Relaxed structures: HfTiC

In HfTiC, every Hf atom was replaced by Cr, Zr, Nb or Ta. Each began in the structure of HfTiC, and the atoms and the lattice relaxed within its symmetry.

HfTiC (R3m), relaxed in r2SCAN (VASP):
{"group": "R3m", "cell": {"a": 6.35, "c": 15.426}, "sites": [["C", "3a", 0, 0, 0.628], ["C", "9b", 0.0019, 0.501, 0.1206], ["Hf", "3a", 0, 0, 0.8722], ["Hf", "9b", 0.1712, 0.3425, 0.207], ["Ti", "3a", 0, 0, 0.3832], ["Ti", "9b", 0.0264, 0.5132, 0.3779]]}

HfTiC (R3m), relaxed in PBEsol (VASP):
{"group": "R3m", "cell": {"a": 6.302, "c": 15.305}, "sites": [["C", "3a", 0, 0, 0.6282], ["C", "9b", 0.0015, 0.5008, 0.1204], ["Hf", "3a", 0, 0, 0.8726], ["Hf", "9b", 0.1708, 0.3416, 0.2071], ["Ti", "3a", 0, 0, 0.383], ["Ti", "9b", 0.026, 0.513, 0.3778]]}

TiCrC (R3m), relaxed in r2SCAN (VASP):
{"group": "R3m", "cell": {"a": 5.866, "c": 13.852}, "sites": [["C", "3a", 0, 0, 0.6212], ["C", "9b", 0.1676, 0.3353, 0.4644], ["Cr", "3a", 0, 0, 0.8727], ["Cr", "9b", 0.1789, 0.3577, 0.2061], ["Ti", "3a", 0, 0, 0.367], ["Ti", "9b", 0.0004, 0.5002, 0.3758]]}

TiCrC (R3m), relaxed in PBEsol (VASP):
{"group": "R3m", "cell": {"a": 5.776, "c": 13.893}, "sites": [["C", "3a", 0, 0, 0.379], ["C", "9b", 0.0022, 0.5011, 0.8691], ["Cr", "3a", 0, 0, 0.1281], ["Cr", "9b", 0.0207, 0.5103, 0.1269], ["Ti", "3a", 0, 0, 0.6301], ["Ti", "9b", 0.0005, 0.5002, 0.625]]}

ZrTiC (R3m), relaxed in r2SCAN (VASP):
{"group": "R3m", "cell": {"a": 6.424, "c": 15.601}, "sites": [["C", "3a", 0, 0, 0.6302], ["C", "9b", 0.0021, 0.5011, 0.1188], ["Ti", "3a", 0, 0, 0.3841], ["Ti", "9b", 0.0293, 0.5147, 0.3785], ["Zr", "3a", 0, 0, 0.8726], ["Zr", "9b", 0.1718, 0.3435, 0.2071]]}

ZrTiC (R3m), relaxed in PBEsol (VASP):
{"group": "R3m", "cell": {"a": 6.361, "c": 15.454}, "sites": [["C", "3a", 0, 0, 0.37], ["C", "9b", 0.1674, 0.3349, 0.2143], ["Ti", "3a", 0, 0, 0.6162], ["Ti", "9b", 0.1807, 0.3614, 0.9551], ["Zr", "3a", 0, 0, 0.1271], ["Zr", "9b", 0.0091, 0.5045, 0.1261]]}

TiNbC (R3m), relaxed in r2SCAN (VASP):
{"group": "R3m", "cell": {"a": 6.138, "c": 15.066}, "sites": [["C", "3a", 0, 0, 0.3734], ["C", "9b", 0.1682, 0.3364, 0.2109], ["Nb", "3a", 0, 0, 0.1249], ["Nb", "9b", 0.0029, 0.5015, 0.1257], ["Ti", "3a", 0, 0, 0.6213], ["Ti", "9b", 0.1724, 0.3447, 0.9569]]}

TiNbC (R3m), relaxed in PBEsol (VASP):
{"group": "R3m", "cell": {"a": 6.09, "c": 14.933}, "sites": [["C", "3a", 0, 0, 0.3733], ["C", "9b", 0.1679, 0.3358, 0.2107], ["Nb", "3a", 0, 0, 0.1253], ["Nb", "9b", 0.0025, 0.5013, 0.1256], ["Ti", "3a", 0, 0, 0.6216], ["Ti", "9b", 0.1721, 0.3442, 0.957]]}

TaTiC (R3m), relaxed in r2SCAN (VASP):
{"group": "R3m", "cell": {"a": 6.116, "c": 15.01}, "sites": [["C", "3a", 0, 0, 0.6258], ["C", "9b", 0.003, 0.5015, 0.1229], ["Ta", "3a", 0, 0, 0.8751], ["Ta", "9b", 0.1669, 0.3338, 0.2078], ["Ti", "3a", 0, 0, 0.3788], ["Ti", "9b", 0.01, 0.505, 0.376]]}

TaTiC (R3m), relaxed in PBEsol (VASP):
{"group": "R3m", "cell": {"a": 6.077, "c": 14.892}, "sites": [["C", "3a", 0, 0, 0.6261], ["C", "9b", 0.0027, 0.5013, 0.1228], ["Ta", "3a", 0, 0, 0.875], ["Ta", "9b", 0.0001, 0.5, 0.8746], ["Ti", "3a", 0, 0, 0.3784], ["Ti", "9b", 0.01, 0.505, 0.376]]}

TiNbC (R3m), held on the lattice of HfTiC, relaxed in r2SCAN (VASP):
{"group": "R3m", "cell": {"a": 6.35, "c": 15.426}, "sites": [["C", "3a", 0, 0, 0.3745], ["C", "9b", 0.1683, 0.3365, 0.21], ["Nb", "3a", 0, 0, 0.1283], ["Nb", "9b", 0.0095, 0.5047, 0.1268], ["Ti", "3a", 0, 0, 0.619], ["Ti", "9b", 0.1773, 0.3546, 0.9559]]}

TiNbC (R3m), held on the lattice of HfTiC, relaxed in PBEsol (VASP):
{"group": "R3m", "cell": {"a": 6.302, "c": 15.306}, "sites": [["C", "3a", 0, 0, 0.6256], ["C", "9b", 0.0028, 0.5014, 0.1235], ["Nb", "3a", 0, 0, 0.871], ["Nb", "9b", 0.1713, 0.3426, 0.2067], ["Ti", "3a", 0, 0, 0.3808], ["Ti", "9b", 0.0213, 0.5107, 0.3774]]}
